MnB12CAs (Ima2)

The starting structure is that of LiB12CP (Ima2), with Li replaced by Mn, and P replaced by As.

Method
VASP relaxed the atoms and the lattice in PBE, with PBE PAW potentials (B, C, Mn_pv, As), a 520 eV cutoff, Gaussian smearing of 0.1 eV and 5×5×5 k-points along the computed cell's own vectors. The spins are collinear and spin–orbit coupling is left out, so no moment has an orbital part. An atom's moment is the part within a sphere round it, so the atoms' moments needn't add up to the cell's. In a test, such moments on V to Ni lay typically 0.2 to 0.4 μB from measured ordered moments. In a test, a search of spin orders like the one below ended with antiparallel spins for three in four known antiferromagnets, and with parallel ones for seven in eight ferromagnets.

Computing times, on virtual CPUs of a shared server
Method | k-points | Work | Runs | Total CPU time
PBE (VASP) | 5×5×5 | 1 cell of 30 atoms, relaxed | 4 | 82 min
A total includes any relaxation, mostly from another method's geometry, and further runs for band edges, spin states, other properties or references, whose cells and meshes can differ.

A machine-learned potential finds that the relaxed structure, once disturbed, distorts and gains about 27 meV per atom or more. The PBE formation energy is against the pure elements, each relaxed by the same method, and has no fitted corrections. In a test on known compounds, such values lay typically 0.05 eV per atom from measured enthalpies, and over 0.18 in one case of ten. It doesn't show whether the crystal is stable against other compounds.

Structure
The crystal is orthorhombic, Ima2 (No. 46), with a = 5.841 Å, b = 8.274 Å, c = 10.336 Å. These and the sites are of the conventional cell, and the computed one has 30 atoms.

Element | Site | Position | Spin moment in PBE (μB)
B | 4b | 1/4, 0.2215, 0.0837 | 0.02
B | 4b | 1/4, 0.2642, 0.4173 | 0.03
B | 4b | 1/4, 0.0696, 0.3374 | 0.02
B | 4b | 1/4, 0.4057, 0.1667 | 0.03
B | 8c | 0.0926, 0.0831, 0.1867 | 0.02
B | 8c | 0.0870, 0.4057, 0.3140 | 0.01
B | 8c | 0.5073, 0.1935, 0.3298 | 0.01
B | 8c | 0.0129, 0.2859, 0.1748 | 0.01
C | 4b | 3/4, 0.1194, 0.3862 | 0.01
Mn | 4b | 1/4, 0.5314, 0.4929 | 3.56
As | 4b | 1/4, 0.6214, 0.0780 | 0.01

Results
Property | Method and value
Net spin moment of the 30-atom cell | PBE gives 8.00 μB
Formation energy | PBE gives −0.013 eV/atom
Volume | PBE gives 8.33 Å³ per atom

In PBE the state given has parallel spins, and no gap or one of under 0.1 eV. Its spins started with sizes of 4 μB on Mn. The crystal was first relaxed from a start with parallel spins, and one other pattern of signs was then tried at that geometry. The first state is the one given. The other had antiparallel spins that cancel, and lay 147 meV per atom of Mn above it. An order that wasn't tried may lie lower. The relaxation kept the symmetry of the atoms and their starting spins. Any distortions of under 0.02 Å were then averaged out.